Monoclinic NaBaMnF6 from first principles

The starting structure is that of LiSrAlF6 (P-31c), with Al replaced by Mn, Li replaced by Na, and Sr replaced by Ba.

VASP relaxed the atoms and the lattice in PBE+U, with PBE PAW potentials (F, Na_pv, Mn_pv, Ba_sv_GW), a 520 eV cutoff, Gaussian smearing of 0.05 eV, U = 3.9 eV on Mn d and 5×5×2 k-points along the computed cell's own vectors. r2SCAN was run once at that geometry, with no U, from the same starting spins. The spins are collinear and spin–orbit coupling is left out, so no moment has an orbital part. An atom's moment is the part within a sphere round it, so the atoms' moments needn't add up to the cell's. In a test, such moments on V to Ni lay typically 0.2 to 0.4 μB from measured ordered moments. In a test, a search of spin orders like the one below ended with antiparallel spins for three in four known antiferromagnets, and with parallel ones for seven in eight ferromagnets.

Computing times, on virtual CPUs of a shared server
Method | k-points | Work | Runs | Total CPU time
PBE+U (VASP) | 5×5×2 | 1 cell of 18 atoms, relaxed | 22 | 19 h
r2SCAN (VASP) | 5×5×2 | 1 cell of 18 atoms, fixed geometry | 1 | 2.3 h
A total includes any relaxation, mostly from another method's geometry, and further runs for band edges, spin states, other properties or references, whose cells and meshes can differ.

The PBE+U formation energy is against the pure elements, each relaxed by the same method but with no U on Mn. It includes the fitted corrections of Wang et al. (2021) that the Materials Project uses: −0.462 eV for each F and −1.668 eV for each Mn. In a test on known compounds, such values lay typically 0.05 eV per atom from measured enthalpies, and over 0.18 in one case of ten. It doesn't show whether the crystal is stable against other compounds.

The crystal is monoclinic (Cc). Its 18-atom cell in extended XYZ format, in Å:
18
Lattice="5.7429 0.0747 -0.0211 -2.8068 4.8615 0.0423 -0.0402 0.0697 10.8946" pbc="T T T"
F 2.121 0.3 1.626
F 1.587 3.279 7.094
F -0.718 4.7 7.107
F -0.936 1.881 6.949
F 3.699 3.009 3.795
F 4.593 1.786 1.48
F 2.043 3.007 1.639
F 3.645 0.282 3.78
F -1.548 3.267 9.263
F 1.168 1.694 3.946
F 0.857 4.801 9.414
F 0.84 1.951 9.248
Na 0.01 3.218 2.746
Na 2.922 1.705 8.172
Mn 2.88 1.667 2.713
Mn 0.024 3.305 8.181
Ba 2.93 4.935 0.029
Ba 2.912 4.971 5.476

Spin moments in μB, in the same order of atoms:
PBE+U: −0.01 −0.01 0.00 0.05 0.00 0.05 0.00 0.00 0.00 0.05 0.05 0.00 0.00 0.00 3.82 3.82 0.00 0.00
r2SCAN: 0.00 0.00 0.01 0.06 0.01 0.06 0.01 0.01 0.01 0.06 0.06 0.01 0.00 0.00 3.74 3.74 0.00 0.00

Net spin moment of the 18-atom cell: PBE+U gives 8.00 μB, r2SCAN gives 8.00 μB
Formation energy: PBE+U gives −3.344 eV/atom
Volume: PBE+U gives 17.02 Å³ per atom

In PBE+U the state given has parallel spins, and a gap at the computed k-points. Its spins started with sizes of 5 μB on Mn. The crystal was first relaxed from a start with parallel spins, and one other pattern of signs was then tried at that geometry. The first state was taken further. The other had antiparallel spins that cancel, and lay 24 meV per atom of Mn above it. An order that wasn't tried may lie lower. While the symmetry was kept, the lowest of these states had partly filled d levels and no gap. So it was relaxed again with no symmetry, which lets the d orbitals fill otherwise. That lowered it by 49 meV per atom, and gave the structure and values here. The orders weren't compared again. Any distortions of under 0.02 Å were then averaged out. The crystal started in the space group P-31c and ended in Cc. That change may belong to this one state at 0 K, and need not be seen in a sample.